Relaxed structures: Zr3Ti3GeSi2

In Zr3Ti3GeSi2, one Ti atom in 9 was replaced by V, Hf or Ta. All runs used one cell of 27 atoms, in which the atoms and the lattice relaxed.

Zr3Ti3GeSi2 (P31m), relaxed in r2SCAN (our DFT code):
{"group": "P31m", "cell": {"a": 7.07, "c": 3.694}, "sites": [["Ge", "1a", 0, 0, 0.9999], ["Si", "2b", "1/3", "2/3", 0.5001], ["Ti", "3c", 0, 0.2536, 0.5], ["Zr", "3c", 0, 0.5919, 0]]}

Zr3Ti3GeSi2 (P31m), relaxed in PBEsol (our DFT code):
{"group": "P31m", "cell": {"a": 7.018, "c": 3.655}, "sites": [["Ge", "1a", 0, 0, 0.9999], ["Si", "2b", "1/3", "2/3", 0.5001], ["Ti", "3c", 0, 0.2547, 0.4999], ["Zr", "3c", 0, 0.5921, 0]]}

Zr3Ti3GeSi2 (P31m), relaxed in optPBE-vdW (VASP):
{"group": "P31m", "cell": {"a": 7.093, "c": 3.715}, "sites": [["Ge", "1a", 0, 0, 0.9999], ["Si", "2b", "1/3", "2/3", 0.5001], ["Ti", "3c", 0, 0.2547, 0.5], ["Zr", "3c", 0, 0.5919, 0]]}

Zr3Ti3GeSi2 (P31m), relaxed in HSE06 (our DFT code):
{"group": "P31m", "cell": {"a": 7.042, "c": 3.684}, "sites": [["Ge", "1a", 0, 0, 0.0001], ["Si", "2b", "1/3", "2/3", 0.4998], ["Ti", "3c", 0, 0.748, 0.5], ["Zr", "3c", 0, 0.4084, 0.0001]]}

V substituting for Ti in Zr3Ti3GeSi2 (P31m), 1 in 9, relaxed in r2SCAN (our DFT code):
27
Lattice="7.028 0 3.6987 -3.5138 6.101 3.6983 -3.5138 -6.101 3.6983" pbc="T T T"
Zr -1.43 -2.5 3.698
Ge 0.012 0 3.699
Zr 2.897 0 3.677
Zr -1.43 2.5 3.698
Ti -2.624 -4.564 5.536
Si 0.019 -4.083 5.548
Si -3.513 -2.038 5.545
Si 3.512 -2.032 5.548
Ti -1.778 0 5.536
Si -3.513 2.038 5.545
Si 3.512 2.032 5.548
Si 0.019 4.083 5.548
Ti -2.624 4.564 5.536
Ti 0.881 -1.542 5.561
Ti 5.254 0 5.557
Ti 0.881 1.542 5.561
Zr 2.071 -3.628 7.384
Zr -1.439 -2.48 7.408
Zr -4.137 0 7.411
Ge -0.039 0 7.418
Zr 2.861 0 7.402
Zr -1.439 2.48 7.408
Zr 2.071 3.628 7.384
Ti 0.892 -1.545 9.245
Ti 0.892 1.545 9.245
V -1.776 0 9.251
Ge -0.025 0 11.076

V substituting for Ti in Zr3Ti3GeSi2 (P31m), 1 in 9, relaxed in PBEsol (our DFT code):
27
Lattice="6.9784 0 3.658 -3.489 6.0588 3.6577 -3.489 -6.0588 3.6577" pbc="T T T"
Zr 2.875 0 3.639
Zr -1.42 -2.482 3.658
Ge 0.012 0 3.659
Zr -1.42 2.482 3.658
Ti -2.602 -4.527 5.476
Si 0.02 -4.057 5.486
Si -3.488 -2.024 5.483
Si 3.487 -2.018 5.489
Ti 0.878 -1.537 5.5
Ti -1.774 0 5.476
Ti 5.209 0 5.495
Ti 0.878 1.537 5.5
Si -3.488 2.024 5.483
Si 3.487 2.018 5.489
Si 0.02 4.057 5.486
Ti -2.602 4.527 5.476
Zr 2.057 -3.603 7.304
Zr -1.427 -2.464 7.326
Zr -4.109 0 7.327
Ge -0.038 0 7.337
Zr 2.839 0 7.321
Zr -1.427 2.464 7.326
Zr 2.057 3.603 7.304
Ti 0.888 -1.541 9.143
Ti 0.888 1.541 9.143
V -1.772 0 9.15
Ge -0.024 0 10.954

V substituting for Ti in Zr3Ti3GeSi2 (P31m), 1 in 9, relaxed in optPBE-vdW (VASP):
27
Lattice="7.0547 0 3.7182 -3.5272 6.123 3.718 -3.5272 -6.123 3.718" pbc="T T T"
Zr -1.436 -2.508 3.718
Ge 0.015 0 3.718
Zr 2.909 0 3.698
Zr -1.436 2.508 3.718
Ti -2.631 -4.574 5.566
Si 0.018 -4.097 5.577
Si -3.527 -2.045 5.574
Si 3.525 -2.039 5.578
Ti 0.888 -1.553 5.591
Ti -1.791 0 5.564
Ti 5.268 0 5.587
Ti 0.888 1.553 5.591
Si -3.527 2.045 5.574
Si 3.525 2.039 5.578
Si 0.018 4.097 5.577
Ti -2.631 4.574 5.566
Zr 2.079 -3.64 7.424
Zr -1.444 -2.49 7.447
Zr -4.153 0 7.45
Zr 2.87 0 7.441
Zr -1.444 2.49 7.447
Zr 2.079 3.64 7.424
Ge -0.039 0 7.457
Ti 0.898 -1.557 9.294
V -1.791 0 9.301
Ti 0.898 1.557 9.294
Ge -0.024 0 11.135

V substituting for Ti in Zr3Ti3GeSi2 (P31m), 1 in 9, relaxed in HSE06 (our DFT code):
27
Lattice="6.9998 0 3.6906 -3.4996 6.0727 3.69 -3.4996 -6.0727 3.69" pbc="T T T"
Ti -1.754 0 1.857
Zr -1.424 -2.489 3.69
Ge 0.015 0 3.691
Zr 2.889 0 3.666
Zr -1.424 2.489 3.69
Ti -2.62 -4.551 5.523
Si 0.017 -4.06 5.536
Si -3.499 -2.028 5.532
Si 3.499 -2.022 5.535
Ti -1.759 0 5.521
Si -3.499 2.028 5.532
Si 3.499 2.022 5.535
Si 0.017 4.06 5.536
Ti -2.62 4.551 5.523
Ti 0.872 -1.526 5.551
Ti 0.872 1.526 5.551
Zr 2.06 -3.614 7.365
Zr -1.436 -2.465 7.395
Zr -4.119 0 7.396
Ge -0.041 0 7.402
Zr 2.848 0 7.385
Zr -1.436 2.465 7.395
Zr 2.06 3.614 7.365
Ti 0.888 -1.531 9.225
V -1.757 0 9.231
Ti 0.888 1.531 9.225
Ge -0.027 0 11.051

Hf substituting for Ti in Zr3Ti3GeSi2 (P31m), 1 in 9, relaxed in r2SCAN (our DFT code):
27
Lattice="7.1128 0 3.7022 -3.5563 6.1384 3.7019 -3.5563 -6.1384 3.7019" pbc="T T T"
Ge 0.042 0 0.035
Zr -1.46 -2.499 3.701
Ge -0.018 0 3.702
Zr 2.876 0 3.719
Zr -1.46 2.499 3.701
Ti 0.911 -1.561 5.533
Ti 5.305 0 5.541
Ti 0.911 1.561 5.533
Ti -2.657 -4.572 5.571
Si -0.031 -4.062 5.551
Si -3.556 -2.042 5.553
Si 3.558 -2.048 5.553
Ti -1.802 0 5.567
Si -3.556 2.042 5.553
Si 3.558 2.048 5.553
Si -0.031 4.062 5.551
Ti -2.657 4.572 5.571
Zr 2.11 -3.618 7.413
Zr -1.451 -2.511 7.396
Zr -4.227 0 7.39
Ge 0.056 0 7.372
Zr 2.915 0 7.401
Zr -1.451 2.511 7.396
Zr 2.11 3.618 7.413
Ti 0.909 -1.556 9.257
Hf -1.81 0 9.254
Ti 0.909 1.556 9.257

Hf substituting for Ti in Zr3Ti3GeSi2 (P31m), 1 in 9, relaxed in PBEsol (our DFT code):
27
Lattice="7.0635 0 3.6633 -3.5316 6.0922 3.663 -3.5316 -6.0922 3.663" pbc="T T T"
Ge 0.044 0 0.038
Zr -1.45 -2.479 3.661
Ge -0.017 0 3.663
Zr 2.854 0 3.678
Zr -1.45 2.479 3.661
Ti -2.636 -4.529 5.514
Si -0.034 -4.03 5.493
Si -3.532 -2.026 5.495
Si 3.534 -2.032 5.493
Ti 0.91 -1.558 5.474
Ti -1.796 0 5.508
Ti 5.261 0 5.485
Ti 0.91 1.558 5.474
Si -3.532 2.026 5.495
Si 3.534 2.032 5.493
Si -0.034 4.03 5.493
Ti -2.636 4.529 5.514
Zr 2.095 -3.592 7.335
Zr -1.442 -2.489 7.319
Zr -4.199 0 7.314
Ge 0.059 0 7.291
Zr 2.895 0 7.323
Zr -1.442 2.489 7.319
Zr 2.095 3.592 7.335
Ti 0.907 -1.549 9.16
Hf -1.801 0 9.157
Ti 0.907 1.549 9.16

Hf substituting for Ti in Zr3Ti3GeSi2 (P31m), 1 in 9, relaxed in optPBE-vdW (VASP):
27
Lattice="7.1389 0 3.7239 -3.5693 6.1575 3.7236 -3.5693 -6.1575 3.7236" pbc="T T T"
Ge 0.046 0 0.038
Zr -1.466 -2.507 3.722
Ge -0.019 0 3.724
Zr 2.885 0 3.741
Zr -1.466 2.507 3.722
Ti -2.664 -4.578 5.606
Si -0.035 -4.074 5.584
Si 3.571 -2.054 5.585
Si -3.569 -2.048 5.586
Ti 0.92 -1.575 5.564
Ti -1.816 0 5.601
Ti 5.317 0 5.573
Ti 0.92 1.575 5.564
Si -3.569 2.048 5.586
Si 3.571 2.054 5.585
Si -0.035 4.074 5.584
Ti -2.664 4.578 5.606
Zr -1.457 -2.518 7.44
Zr -4.243 0 7.433
Ge 0.061 0 7.412
Zr 2.928 0 7.444
Zr -1.457 2.518 7.44
Zr 2.118 -3.629 7.457
Zr 2.118 3.629 7.457
Ti 0.916 -1.567 9.311
Hf -1.819 0 9.308
Ti 0.916 1.567 9.311

Hf substituting for Ti in Zr3Ti3GeSi2 (P31m), 1 in 9, relaxed in HSE06 (our DFT code):
27
Lattice="7.0918 0 3.6911 -3.5457 6.1178 3.6907 -3.5457 -6.1178 3.6907" pbc="T T T"
Ge 0.046 0 0.036
Zr -1.457 -2.491 3.69
Ge -0.017 0 3.69
Zr 2.867 0 3.71
Zr -1.457 2.491 3.69
Si -0.035 -4.045 5.534
Si -3.545 -2.034 5.536
Si 3.547 -2.041 5.536
Ti 0.903 -1.548 5.516
Ti 5.3 0 5.523
Ti 0.903 1.548 5.516
Si -3.545 2.034 5.536
Si 3.547 2.041 5.536
Si -0.035 4.045 5.534
Ti -2.655 -4.564 5.555
Ti -1.785 0 5.551
Ti -2.655 4.564 5.555
Ge 0.059 0 7.349
Zr 2.104 -3.603 7.392
Zr -1.447 -2.506 7.373
Zr -4.215 0 7.366
Zr 2.909 0 7.378
Zr -1.447 2.506 7.373
Zr 2.104 3.603 7.392
Ti 0.903 -1.543 9.229
Hf -1.799 0 9.227
Ti 0.903 1.543 9.229

Ta substituting for Ti in Zr3Ti3GeSi2 (P31m), 1 in 9, relaxed in r2SCAN (our DFT code):
27
Lattice="7.0712 0 3.7055 -3.5355 6.1137 3.7052 -3.5355 -6.1137 3.7052" pbc="T T T"
Ge 0.026 0 0.021
Zr -1.449 -2.501 3.705
Ge -0.01 0 3.705
Zr 2.887 0 3.7
Zr -1.449 2.501 3.705
Ti 0.894 -1.552 5.548
Ti 0.894 1.552 5.548
Ti -2.645 -4.562 5.569
Si -0.008 -4.069 5.558
Si -3.537 -2.037 5.556
Si 3.534 -2.037 5.559
Ti -1.787 0 5.564
Ti 5.281 0 5.55
Si -3.537 2.037 5.556
Si 3.534 2.037 5.559
Si -0.008 4.069 5.558
Ti -2.645 4.562 5.569
Zr 2.087 -3.625 7.403
Zr -1.448 -2.486 7.418
Zr -4.18 0 7.414
Ge 0.026 0 7.392
Zr 2.89 0 7.411
Zr -1.448 2.486 7.418
Zr 2.087 3.625 7.403
Ti 0.899 -1.546 9.263
Ta -1.782 0 9.266
Ti 0.899 1.546 9.263

Ta substituting for Ti in Zr3Ti3GeSi2 (P31m), 1 in 9, relaxed in PBEsol (our DFT code):
27
Lattice="7.0241 0 3.6649 -3.5119 6.071 3.6647 -3.5119 -6.071 3.6647" pbc="T T T"
Ge 0.028 0 0.024
Zr -1.439 -2.482 3.664
Ge -0.011 0 3.664
Zr 2.865 0 3.661
Zr -1.439 2.482 3.664
Ti -2.624 -4.522 5.51
Si -0.011 -4.039 5.497
Si -3.513 -2.022 5.494
Si 3.511 -2.023 5.498
Ti 0.893 -1.548 5.485
Ti -1.783 0 5.504
Ti 5.238 0 5.489
Ti 0.893 1.548 5.485
Si -3.513 2.022 5.494
Si 3.511 2.023 5.498
Si -0.011 4.039 5.497
Ti -2.624 4.522 5.51
Zr 2.073 -3.601 7.323
Zr -1.438 -2.467 7.336
Zr -4.154 0 7.332
Ge 0.03 0 7.308
Zr 2.871 0 7.33
Zr -1.438 2.467 7.336
Zr 2.073 3.601 7.323
Ti 0.896 -1.541 9.162
Ta -1.777 0 9.165
Ti 0.896 1.541 9.162

Ta substituting for Ti in Zr3Ti3GeSi2 (P31m), 1 in 9, relaxed in optPBE-vdW (VASP):
27
Lattice="7.0984 0 3.7259 -3.5491 6.1355 3.7257 -3.5491 -6.1355 3.7257" pbc="T T T"
Ge 0.03 0 0.024
Zr -1.455 -2.509 3.725
Ge -0.011 0 3.725
Zr 2.897 0 3.721
Zr -1.455 2.509 3.725
Ti -2.652 -4.571 5.601
Si -0.013 -4.081 5.589
Si -3.551 -2.044 5.586
Si 3.548 -2.045 5.589
Ti 0.902 -1.564 5.577
Ti -1.801 0 5.595
Ti 5.294 0 5.58
Ti 0.902 1.564 5.577
Si -3.551 2.044 5.586
Si 3.548 2.045 5.589
Si -0.013 4.081 5.589
Ti -2.652 4.571 5.601
Zr 2.095 -3.638 7.444
Ge 0.031 0 7.43
Zr 2.095 3.638 7.444
Zr -1.454 -2.494 7.459
Zr -4.196 0 7.454
Zr 2.903 0 7.452
Zr -1.454 2.494 7.459
Ti 0.905 -1.557 9.314
Ta -1.795 0 9.318
Ti 0.905 1.557 9.314

Ta substituting for Ti in Zr3Ti3GeSi2 (P31m), 1 in 9, relaxed in HSE06 (our DFT code):
27
Lattice="7.0445 0 3.6972 -3.5221 6.0902 3.6969 -3.5221 -6.0902 3.6969" pbc="T T T"
Ge 0.025 0 0.023
Zr -1.443 -2.491 3.697
Ge -0.008 0 3.697
Zr 2.876 0 3.693
Zr -1.443 2.491 3.697
Si -0.009 -4.051 5.545
Si -3.523 -2.029 5.544
Si 3.522 -2.029 5.547
Ti 0.886 -1.539 5.536
Ti 5.272 0 5.54
Ti 0.886 1.539 5.536
Si -3.523 2.029 5.544
Si 3.522 2.029 5.547
Si -0.009 4.051 5.545
Ti -2.64 -4.552 5.556
Ti -1.77 0 5.551
Ti -2.64 4.552 5.556
Zr 2.078 -3.609 7.387
Zr -1.443 -2.478 7.4
Zr -4.166 0 7.396
Ge 0.028 0 7.374
Zr 2.88 0 7.395
Zr -1.443 2.478 7.4
Zr 2.078 3.609 7.387
Ti 0.892 -1.532 9.243
Ta -1.77 0 9.245
Ti 0.892 1.532 9.243
